Relaxed structures: CdHg2ZnS4

Films of CdHg2ZnS4 with (100) faces were cut to different thicknesses. Each has the bulk's composition, and bare surfaces. Indices refer to the conventional cell of the ordered crystal (I-42m). On the tetragonal axes of the simpler crystal in which Zn and Cd aren't told apart, (100) is of the type {110}. The in-plane lattice was held at the bulk's, and all atoms relaxed.

CdHg2ZnS4 (I-42m), relaxed in PBEsol:
{"group": "I-42m", "cell": {"a": 5.735, "c": 11.42}, "sites": [["Cd", "2a", 0, 0, 0], ["Hg", "4d", 0, 0.5, 0.25], ["S", "8i", 0.2354, 0.2354, 0.6168], ["Zn", "2b", 0, 0, 0.5]]}

The (100) surface of CdHg2ZnS4 (I-42m), 5.7 Å film, relaxed in HSE06:
16
Lattice="11.5291 0 0 0 5.7936 0 0 0 18.5679" pbc="T T F"
S 9.8 1.939 6.074
S 1.729 3.854 6.074
Zn 0 2.897 7.234
Hg 9.663 0.092 7.421
Hg 1.866 5.701 7.421
Cd 5.765 2.897 8.643
S 1.431 1.68 8.987
S 10.098 4.114 8.987
S 7.196 1.217 9.581
S 4.334 4.577 9.581
Cd 0 0 9.925
Hg 3.899 2.805 11.147
Hg 7.631 2.989 11.147
Zn 5.765 0 11.333
S 4.035 0.958 12.493
S 7.494 4.836 12.493

The (100) surface of CdHg2ZnS4 (I-42m), 5.7 Å film, relaxed in PBEsol:
16
Lattice="11.4197 0 0 0 5.7352 0 0 0 18.5679" pbc="T T F"
S 9.722 1.934 6.254
S 1.698 3.801 6.254
Zn 0 2.868 7.445
Hg 9.58 0.097 7.613
Hg 1.84 5.638 7.613
Cd 5.71 2.868 8.506
S 1.408 1.708 9.14
S 10.011 4.027 9.14
S 7.118 1.16 9.427
S 4.301 4.575 9.427
Cd 0 0 10.062
Hg 3.87 2.77 10.955
Hg 7.55 2.965 10.955
Zn 5.71 0 11.122
S 4.012 0.934 12.314
S 7.408 4.801 12.314

The (100) surface of CdHg2ZnS4 (I-42m), 5.7 Å film, relaxed in r2SCAN:
16
Lattice="11.5137 0 0 0 5.7832 0 0 0 18.5679" pbc="T T F"
S 9.832 1.925 6.189
S 1.682 3.858 6.189
Zn 0 2.892 7.391
Hg 9.676 0.08 7.546
Hg 1.838 5.704 7.546
Cd 5.757 2.892 8.524
S 1.417 1.711 9.113
S 10.097 4.072 9.113
S 7.174 1.181 9.455
S 4.34 4.603 9.455
Cd 0 0 10.044
Hg 3.919 2.812 11.021
Hg 7.595 2.971 11.021
Zn 5.757 0 11.176
S 4.075 0.967 12.379
S 7.439 4.817 12.379

The (100) surface of CdHg2ZnS4 (I-42m), 8.6 Å film, relaxed in HSE06:
24
Lattice="11.5291 0 0 0 5.7936 0 0 0 21.4357" pbc="T T F"
S 9.802 1.923 6.205
S 1.727 3.871 6.205
Zn 0 2.897 7.297
Hg 9.698 0.142 7.642
Hg 1.831 5.651 7.642
Cd 5.765 2.897 8.731
S 1.26 1.602 9.164
S 10.269 4.191 9.164
S 7.259 1.192 9.327
S 4.27 4.602 9.327
Cd 0 0 10.718
Zn 5.765 0 10.718
Hg 2.881 2.897 10.718
Hg 8.648 2.897 10.718
S 4.27 1.192 12.109
S 7.259 4.602 12.109
S 10.269 1.602 12.272
S 1.26 4.191 12.272
Cd 5.765 2.897 12.705
Hg 1.831 0.142 13.793
Hg 9.698 5.651 13.793
Zn 0 2.897 14.139
S 1.727 1.923 15.23
S 9.802 3.871 15.23

The (100) surface of CdHg2ZnS4 (I-42m), 8.6 Å film, relaxed in PBEsol:
24
Lattice="11.4197 0 0 0 5.7352 0 0 0 21.4357" pbc="T T F"
S 9.721 1.92 6.256
S 1.698 3.815 6.256
Zn 0 2.868 7.381
Hg 9.626 0.15 7.696
Hg 1.794 5.585 7.696
Cd 5.71 2.868 8.823
S 1.237 1.611 9.187
S 10.183 4.124 9.187
S 7.202 1.144 9.32
S 4.218 4.591 9.32
Cd 0 0 10.718
Zn 5.71 0 10.718
Hg 2.884 2.868 10.718
Hg 8.536 2.868 10.718
S 4.218 1.144 12.116
S 7.202 4.591 12.116
S 10.183 1.611 12.249
S 1.237 4.124 12.249
Cd 5.71 2.868 12.613
Hg 1.794 0.15 13.74
Hg 9.626 5.585 13.74
Zn 0 2.868 14.055
S 1.698 1.92 15.18
S 9.721 3.815 15.18

The (100) surface of CdHg2ZnS4 (I-42m), 8.6 Å film, relaxed in r2SCAN:
24
Lattice="11.5137 0 0 0 5.7832 0 0 0 21.4357" pbc="T T F"
S 9.817 1.926 6.214
S 1.697 3.857 6.214
Zn 0 2.892 7.341
Hg 9.714 0.141 7.648
Hg 1.8 5.642 7.648
Cd 5.757 2.892 8.768
S 1.251 1.615 9.168
S 10.263 4.168 9.168
S 7.245 1.162 9.317
S 4.269 4.621 9.317
Cd 0 0 10.718
Zn 5.757 0 10.718
Hg 2.9 2.892 10.718
Hg 8.613 2.892 10.718
S 4.269 1.162 12.119
S 7.245 4.621 12.119
S 10.263 1.615 12.267
S 1.251 4.168 12.267
Cd 5.757 2.892 12.668
Hg 1.8 0.141 13.788
Hg 9.714 5.642 13.788
Zn 0 2.892 14.095
S 1.697 1.926 15.222
S 9.817 3.857 15.222

The (100) surface of CdHg2ZnS4 (I-42m), 11.5 Å film, relaxed in HSE06:
32
Lattice="11.5291 0 0 0 5.7936 0 0 0 24.3036" pbc="T T F"
S 9.768 1.95 6.219
S 1.761 3.844 6.219
Zn 0 2.897 7.269
Hg 9.694 0.16 7.649
Hg 1.835 5.634 7.649
Cd 5.765 2.897 8.815
S 1.234 1.586 9.16
S 10.295 4.207 9.16
S 7.234 1.14 9.313
S 4.295 4.653 9.313
Hg 2.869 2.94 10.608
Hg 8.661 2.853 10.608
Cd 0 0 10.752
Zn 5.765 0 10.787
S 4.364 1.395 12.058
S 7.165 4.399 12.058
S 10.128 1.502 12.246
S 1.401 4.292 12.246
Zn 0 2.897 13.516
Cd 5.765 2.897 13.552
Hg 2.896 0.044 13.696
Hg 8.633 5.75 13.696
S 1.47 1.756 14.991
S 10.059 4.037 14.991
S 6.999 1.311 15.143
S 4.53 4.483 15.143
Cd 0 0 15.489
Hg 3.93 2.737 16.655
Hg 7.599 3.057 16.655
Zn 5.765 0 17.035
S 4.003 0.947 18.085
S 7.526 4.847 18.085

The (100) surface of CdHg2ZnS4 (I-42m), 11.5 Å film, relaxed in PBEsol:
32
Lattice="11.4197 0 0 0 5.7352 0 0 0 24.3036" pbc="T T F"
S 9.672 1.956 6.297
S 1.748 3.779 6.297
Zn 0 2.868 7.363
Hg 9.623 0.173 7.729
Hg 1.797 5.562 7.729
Cd 5.71 2.868 8.939
S 1.195 1.592 9.203
S 10.224 4.143 9.203
S 7.175 1.089 9.32
S 4.245 4.646 9.32
Hg 8.567 2.814 10.608
Hg 2.853 2.922 10.608
Cd 0 0 10.784
Zn 5.71 0 10.795
S 4.322 1.376 12.047
S 7.098 4.359 12.047
S 10.032 1.491 12.257
S 1.388 4.244 12.257
Zn 0 2.868 13.509
Cd 5.71 2.868 13.519
Hg 2.857 0.054 13.696
Hg 8.563 5.681 13.696
S 1.465 1.778 14.984
S 9.955 3.957 14.984
S 6.905 1.276 15.101
S 4.514 4.459 15.101
Cd 0 0 15.365
Hg 3.913 2.694 16.575
Hg 7.506 3.041 16.575
Zn 5.71 0 16.941
S 3.962 0.912 18.007
S 7.458 4.823 18.007

The (100) surface of CdHg2ZnS4 (I-42m), 11.5 Å film, relaxed in r2SCAN:
32
Lattice="11.5137 0 0 0 5.7832 0 0 0 24.3036" pbc="T T F"
S 9.77 1.963 6.245
S 1.744 3.82 6.245
Zn 0 2.892 7.322
Hg 9.709 0.163 7.668
Hg 1.804 5.62 7.668
Cd 5.757 2.892 8.879
S 1.211 1.595 9.175
S 10.303 4.188 9.175
S 7.22 1.105 9.303
S 4.293 4.678 9.303
Hg 8.65 2.824 10.59
Hg 2.864 2.959 10.59
Cd 0 0 10.776
Zn 5.757 0 10.786
S 4.362 1.389 12.038
S 7.151 4.394 12.038
S 10.119 1.502 12.266
S 1.394 4.281 12.266
Zn 0 2.892 13.517
Cd 5.757 2.892 13.528
Hg 2.893 0.068 13.713
Hg 8.62 5.716 13.713
S 1.463 1.787 15.001
S 10.05 3.997 15.001
S 6.968 1.296 15.129
S 4.546 4.487 15.129
Cd 0 0 15.425
Hg 3.953 2.729 16.636
Hg 7.561 3.054 16.636
Zn 5.757 0 16.982
S 4.013 0.929 18.059
S 7.501 4.854 18.059

The (100) surface of CdHg2ZnS4 (I-42m), 14.3 Å film, relaxed in HSE06:
40
Lattice="11.5291 0 0 0 5.7936 0 0 0 27.1715" pbc="T T F"
S 9.766 1.955 6.197
S 1.763 3.838 6.197
Zn 0 2.897 7.246
Hg 9.694 0.166 7.628
Hg 1.835 5.627 7.628
Cd 5.765 2.897 8.815
S 1.236 1.576 9.141
S 10.293 4.218 9.141
S 7.235 1.139 9.305
S 4.294 4.655 9.305
Hg 2.865 2.932 10.585
Hg 8.664 2.861 10.585
Cd 0 0 10.746
Zn 5.765 0 10.78
S 4.38 1.409 12.053
S 7.149 4.385 12.053
S 10.156 1.549 12.221
S 1.373 4.244 12.221
Hg 2.878 0 13.586
Hg 8.651 0 13.586
Zn 0 2.897 13.586
Cd 5.765 2.897 13.586
S 1.373 1.549 14.951
S 10.156 4.244 14.951
S 7.149 1.409 15.119
S 4.38 4.385 15.119
Cd 0 0 16.425
Zn 5.765 0 16.391
Hg 2.865 2.861 16.587
Hg 8.664 2.932 16.587
S 4.294 1.139 17.866
S 7.235 4.655 17.866
S 10.293 1.576 18.03
S 1.236 4.218 18.03
Cd 5.765 2.897 18.356
Hg 1.835 0.166 19.544
Hg 9.694 5.627 19.544
Zn 0 2.897 19.925
S 1.763 1.955 20.975
S 9.766 3.838 20.975

The (100) surface of CdHg2ZnS4 (I-42m), 14.3 Å film, relaxed in PBEsol:
40
Lattice="11.4197 0 0 0 5.7352 0 0 0 27.1715" pbc="T T F"
S 9.668 1.969 6.293
S 1.752 3.766 6.293
Zn 0 2.868 7.365
Hg 9.621 0.183 7.721
Hg 1.798 5.552 7.721
Cd 5.71 2.868 8.951
S 1.199 1.577 9.199
S 10.221 4.158 9.199
S 7.176 1.088 9.324
S 4.243 4.647 9.324
Hg 8.567 2.826 10.597
Hg 2.853 2.91 10.597
Cd 0 0 10.8
Zn 5.71 0 10.798
S 4.35 1.395 12.059
S 7.07 4.341 12.059
S 10.056 1.545 12.242
S 1.364 4.19 12.242
Hg 2.857 0 13.586
Hg 8.562 0 13.586
Zn 0 2.868 13.586
Cd 5.71 2.868 13.586
S 1.364 1.545 14.929
S 10.056 4.19 14.929
S 7.07 1.395 15.113
S 4.35 4.341 15.113
Cd 0 0 16.371
Zn 5.71 0 16.373
Hg 2.853 2.826 16.574
Hg 8.567 2.91 16.574
S 4.243 1.088 17.848
S 7.176 4.647 17.848
S 10.221 1.577 17.973
S 1.199 4.158 17.973
Cd 5.71 2.868 18.221
Hg 1.798 0.183 19.451
Hg 9.621 5.552 19.451
Zn 0 2.868 19.807
S 1.752 1.969 20.878
S 9.668 3.766 20.878

The (100) surface of CdHg2ZnS4 (I-42m), 14.3 Å film, relaxed in r2SCAN:
40
Lattice="11.5137 0 0 0 5.7832 0 0 0 27.1715" pbc="T T F"
S 9.762 1.975 6.228
S 1.752 3.809 6.228
Zn 0 2.892 7.297
Hg 9.709 0.174 7.65
Hg 1.804 5.609 7.65
Cd 5.757 2.892 8.878
S 1.212 1.58 9.158
S 10.302 4.203 9.158
S 7.221 1.104 9.298
S 4.293 4.679 9.298
Hg 8.65 2.842 10.564
Hg 2.864 2.941 10.564
Cd 0 0 10.781
Zn 5.757 0 10.782
S 4.389 1.407 12.04
S 7.125 4.376 12.04
S 10.143 1.559 12.237
S 1.371 4.224 12.237
Hg 2.891 0 13.586
Hg 8.623 0 13.586
Zn 0 2.892 13.586
Cd 5.757 2.892 13.586
S 1.371 1.559 14.934
S 10.143 4.224 14.934
S 7.125 1.407 15.131
S 4.389 4.376 15.131
Cd 0 0 16.39
Zn 5.757 0 16.39
Hg 2.864 2.842 16.607
Hg 8.65 2.941 16.607
S 4.293 1.104 17.873
S 7.221 4.679 17.873
S 10.302 1.58 18.013
S 1.212 4.203 18.013
Cd 5.757 2.892 18.294
Hg 1.804 0.174 19.522
Hg 9.709 5.609 19.522
Zn 0 2.892 19.874
S 1.752 1.975 20.943
S 9.762 3.809 20.943
